Relaxed structures: TaCo2Ag

In TaCo2Ag, every Ta atom was replaced by Al, Mo or W. Each began in the structure of TaCo2Ag, and the atoms and the lattice relaxed within its symmetry.

TaCo2Ag (P4/mmm), relaxed in LDA (VASP):
{"group": "P4/mmm", "cell": {"a": 3.922, "c": 3.326}, "sites": [["Ag", "1c", 0.5, 0.5, 0], ["Co", "2e", 0, 0.5, 0.5], ["Ta", "1a", 0, 0, 0]]}

TaCo2Ag (P4/mmm), relaxed in r2SCAN (our DFT code):
{"group": "P4/mmm", "cell": {"a": 3.986, "c": 3.347}, "sites": [["Ag", "1c", 0.5, 0.5, 0], ["Co", "2e", 0, 0.5, 0.5], ["Ta", "1a", 0, 0, 0]]}

AlCo2Ag (P4/mmm), spin-polarized, relaxed in PBE (CP2K):
{"group": "P4/mmm", "cell": {"a": 3.706, "c": 3.877}, "sites": [["Ag", "1c", 0.5, 0.5, 0], ["Al", "1a", 0, 0, 0], ["Co", "2e", 0, 0.5, 0.5]]}

MoCo2Ag (P4/mmm), unstable to distortion according to a learned potential, relaxed in LDA (VASP):
{"group": "P4/mmm", "cell": {"a": 3.87, "c": 3.321}, "sites": [["Ag", "1c", 0.5, 0.5, 0], ["Co", "2e", 0, 0.5, 0.5], ["Mo", "1a", 0, 0, 0]]}

MoCo2Ag (P4/mmm), unstable to distortion according to a learned potential, relaxed in PBE (CP2K):
{"group": "P4/mmm", "cell": {"a": 3.997, "c": 3.346}, "sites": [["Ag", "1c", 0.5, 0.5, 0], ["Co", "2e", 0, 0.5, 0.5], ["Mo", "1a", 0, 0, 0]]}

WCo2Ag (P4/mmm), unstable to distortion according to a learned potential, relaxed in LDA (VASP):
{"group": "P4/mmm", "cell": {"a": 3.921, "c": 3.246}, "sites": [["Ag", "1c", 0.5, 0.5, 0], ["Co", "2e", 0, 0.5, 0.5], ["W", "1a", 0, 0, 0]]}

WCo2Ag (P4/mmm), unstable to distortion according to a learned potential, relaxed in r2SCAN (our DFT code):
{"group": "P4/mmm", "cell": {"a": 4.046, "c": 3.172}, "sites": [["Ag", "1c", 0.5, 0.5, 0], ["Co", "2e", 0, 0.5, 0.5], ["W", "1a", 0, 0, 0]]}

WCo2Ag (P4/mmm), held on the lattice of TaCo2Ag, spin-polarized, relaxed in PBEsol (our DFT code):
{"group": "P4/mmm", "cell": {"a": 3.955, "c": 3.354}, "sites": [["Ag", "1c", 0.5, 0.5, 0], ["Co", "2e", 0, 0.5, 0.5], ["W", "1a", 0, 0, 0]]}

WCo2Ag (P4/mmm), held on the lattice of TaCo2Ag, spin-polarized, relaxed in LDA (VASP):
{"group": "P4/mmm", "cell": {"a": 3.922, "c": 3.326}, "sites": [["Ag", "1c", 0.5, 0.5, 0], ["Co", "2e", 0, 0.5, 0.5], ["W", "1a", 0, 0, 0]]}

WCo2Ag (P4/mmm), held on the lattice of TaCo2Ag, spin-polarized, relaxed in PBE (CP2K) (doubtful):
{"group": "P4/mmm", "cell": {"a": 4.022, "c": 3.372}, "sites": [["Ag", "1c", 0.5, 0.5, 0], ["Co", "2e", 0, 0.5, 0.5], ["W", "1a", 0, 0, 0]]}
